Relaxed structures: HgZnTe2

One point defect at a time was put into HgZnTe2: Zn vacancy; Hg-on-Zn antisite; Zn-on-Hg antisite. The perfect cell has 32 atoms. Its lattice was held, and the atoms relaxed.

A neutral Zn vacancy in HgZnTe2 (P63mc), 32-atom cell, relaxed in r2SCAN:
{"group": "P3m1", "cell": {"a": 8.951, "c": 14.716}, "sites": [["Hg", "1a", 0, 0, 0.7435], ["Hg", "1c", "2/3", "1/3", 0.2577], ["Hg", "3d", 0.1794, 0.3587, 0.2474], ["Hg", "3d", 0.5019, 0.0037, 0.7376], ["Te", "1a", 0, 0, 0.5534], ["Te", "1b", "1/3", "2/3", 0.3446], ["Te", "1b", "1/3", "2/3", 0.8181], ["Te", "1c", "2/3", "1/3", 0.0605], ["Te", "3d", 0.0061, 0.5031, 0.5507], ["Te", "3d", 0.1674, 0.3348, 0.0555], ["Te", "3d", 0.3257, 0.1628, 0.3217], ["Te", "3d", 0.3347, 0.1673, 0.822], ["Zn", "1b", "1/3", "2/3", 0.9974], ["Zn", "3d", 0.3365, 0.1682, 0.0023], ["Zn", "3d", 0.3443, 0.1721, 0.5039]]}

A neutral Zn vacancy in HgZnTe2 (P63mc), 32-atom cell, relaxed in PBEsol:
{"group": "P3m1", "cell": {"a": 8.878, "c": 14.578}, "sites": [["Hg", "1b", "1/3", "2/3", 0.2564], ["Hg", "1c", "2/3", "1/3", 0.7433], ["Hg", "3d", 0.1679, 0.3359, 0.7372], ["Hg", "3d", 0.307, 0.1535, 0.2489], ["Te", "1a", 0, 0, 0.3492], ["Te", "1a", 0, 0, 0.8179], ["Te", "1b", "1/3", "2/3", 0.06], ["Te", "1c", "2/3", "1/3", 0.5526], ["Te", "3d", 0.0017, 0.5008, 0.821], ["Te", "3d", 0.1615, 0.323, 0.5492], ["Te", "3d", 0.3316, 0.1658, 0.0562], ["Te", "3d", 0.5037, 0.0075, 0.3217], ["Zn", "1a", 0, 0, 0.9977], ["Zn", "3d", 0.0024, 0.5012, 0.0021], ["Zn", "3d", 0.0116, 0.5058, 0.5042]]}

A neutral Hg-on-Zn antisite in HgZnTe2 (P63mc), 32-atom cell, relaxed in r2SCAN:
{"group": "P3m1", "cell": {"a": 8.951, "c": 14.716}, "sites": [["Hg", "1a", 0, 0, 0.5005], ["Hg", "1b", "1/3", "2/3", 0.246], ["Hg", "1c", "2/3", "1/3", 0.745], ["Hg", "3d", 0.1679, 0.3358, 0.7502], ["Hg", "3d", 0.3385, 0.1693, 0.2452], ["Te", "1a", 0, 0, 0.3102], ["Te", "1a", 0, 0, 0.8212], ["Te", "1b", "1/3", "2/3", 0.0547], ["Te", "1c", "2/3", "1/3", 0.5542], ["Te", "3d", 0.0005, 0.5003, 0.322], ["Te", "3d", 0.1738, 0.3477, 0.5591], ["Te", "3d", 0.3339, 0.167, 0.0539], ["Te", "3d", 0.5012, 0.0023, 0.8228], ["Zn", "1a", 0, 0, 0.0007], ["Zn", "3d", 0.0002, 0.5001, 0.5012], ["Zn", "3d", 0.5003, 0.0006, 0.0014]]}

A neutral Hg-on-Zn antisite in HgZnTe2 (P63mc), 32-atom cell, relaxed in PBEsol:
{"group": "P3m1", "cell": {"a": 8.878, "c": 14.578}, "sites": [["Hg", "1a", 0, 0, 0.5009], ["Hg", "1b", "1/3", "2/3", 0.2464], ["Hg", "1c", "2/3", "1/3", 0.7454], ["Hg", "3d", 0.1679, 0.3358, 0.7502], ["Hg", "3d", 0.3381, 0.1691, 0.2451], ["Te", "1a", 0, 0, 0.3104], ["Te", "1a", 0, 0, 0.8209], ["Te", "1b", "1/3", "2/3", 0.0547], ["Te", "1c", "2/3", "1/3", 0.5542], ["Te", "3d", 0.0004, 0.5002, 0.3216], ["Te", "3d", 0.1738, 0.3475, 0.559], ["Te", "3d", 0.3339, 0.1669, 0.0537], ["Te", "3d", 0.5011, 0.0023, 0.8227], ["Zn", "1a", 0, 0, 0.0009], ["Zn", "3d", 0.5001, 0.0002, 0.5013], ["Zn", "3d", 0.5002, 0.0004, 0.0018]]}

A neutral Zn-on-Hg antisite in HgZnTe2 (P63mc), 32-atom cell, relaxed in r2SCAN:
{"group": "P3m1", "cell": {"a": 8.951, "c": 14.716}, "sites": [["Hg", "1b", "1/3", "2/3", 0.7453], ["Hg", "3d", 0.0008, 0.5004, 0.2478], ["Hg", "3d", 0.3319, 0.166, 0.7471], ["Te", "1a", 0, 0, 0.0664], ["Te", "1b", "1/3", "2/3", 0.5516], ["Te", "1c", "2/3", "1/3", 0.3227], ["Te", "1c", "2/3", "1/3", 0.8211], ["Te", "3d", 0.1593, 0.3186, 0.317], ["Te", "3d", 0.1667, 0.3333, 0.8231], ["Te", "3d", 0.3327, 0.1664, 0.5549], ["Te", "3d", 0.5001, 0.0002, 0.0554], ["Zn", "1a", 0, 0, 0.2501], ["Zn", "1c", "2/3", "1/3", 0.0009], ["Zn", "1c", "2/3", "1/3", 0.502], ["Zn", "3d", 0.1652, 0.3303, 0.0035], ["Zn", "3d", 0.1656, 0.3312, 0.4978]]}

A neutral Zn-on-Hg antisite in HgZnTe2 (P63mc), 32-atom cell, relaxed in PBEsol:
{"group": "P3m1", "cell": {"a": 8.878, "c": 14.578}, "sites": [["Hg", "1b", "1/3", "2/3", 0.7456], ["Hg", "3d", 0.0009, 0.5005, 0.248], ["Hg", "3d", 0.3321, 0.166, 0.7472], ["Te", "1a", 0, 0, 0.066], ["Te", "1b", "1/3", "2/3", 0.5518], ["Te", "1c", "2/3", "1/3", 0.3224], ["Te", "1c", "2/3", "1/3", 0.8209], ["Te", "3d", 0.1594, 0.3188, 0.3169], ["Te", "3d", 0.1667, 0.3334, 0.8228], ["Te", "3d", 0.3327, 0.1664, 0.5549], ["Te", "3d", 0.5001, 0.0002, 0.0554], ["Zn", "1a", 0, 0, 0.2498], ["Zn", "1c", "2/3", "1/3", 0.0012], ["Zn", "1c", "2/3", "1/3", 0.5022], ["Zn", "3d", 0.1652, 0.3304, 0.0036], ["Zn", "3d", 0.1657, 0.3315, 0.498]]}
